Relaxed structures: NbWO4

Biaxial strain was applied to NbWO4 in the (100) plane. Positive strain is tensile. Indices refer to the conventional cell of the ordered crystal (Cmmm). On the tetragonal axes of the simpler crystal in which Nb and W aren't told apart, (100) is of the type {110}. The atoms and the rest of the lattice relaxed, so that the only stress is the imposed one.

NbWO4 (Cmmm), -0.8% biaxial strain in the (100) plane, relaxed in LDA (VASP):
{"group": "Cmmm", "cell": {"a": 6.943, "b": 6.96, "c": 2.731}, "sites": [["Nb", "2a", 0, 0, 0], ["O", "4g", 0.2131, 0.5, 0], ["O", "4j", 0, 0.2201, 0.5], ["W", "2c", 0, 0.5, 0.5]]}

NbWO4 (Cmmm), -1.6% biaxial strain in the (100) plane, relaxed in LDA (VASP):
{"group": "Cmmm", "cell": {"a": 6.887, "b": 6.978, "c": 2.709}, "sites": [["Nb", "2a", 0, 0, 0], ["O", "4g", 0.2138, 0.5, 0], ["O", "4j", 0, 0.2208, 0.5], ["W", "2c", 0, 0.5, 0.5]]}

NbWO4 (Cmmm), -2.4% biaxial strain in the (100) plane, relaxed in LDA (VASP):
{"group": "Cmmm", "cell": {"a": 6.831, "b": 6.996, "c": 2.687}, "sites": [["Nb", "2a", 0, 0, 0], ["O", "4g", 0.2144, 0.5, 0], ["O", "4j", 0, 0.2214, 0.5], ["W", "2c", 0, 0.5, 0.5]]}

NbWO4 (Cmmm), -2.4% biaxial strain in the (100) plane, other dimensions held, relaxed in LDA (VASP):
{"group": "Cmmm", "cell": {"a": 6.831, "b": 6.942, "c": 2.687}, "sites": [["Nb", "2a", 0, 0, 0], ["O", "4g", 0.2144, 0.5, 0], ["O", "4j", 0, 0.221, 0.5], ["W", "2c", 0, 0.5, 0.5]]}
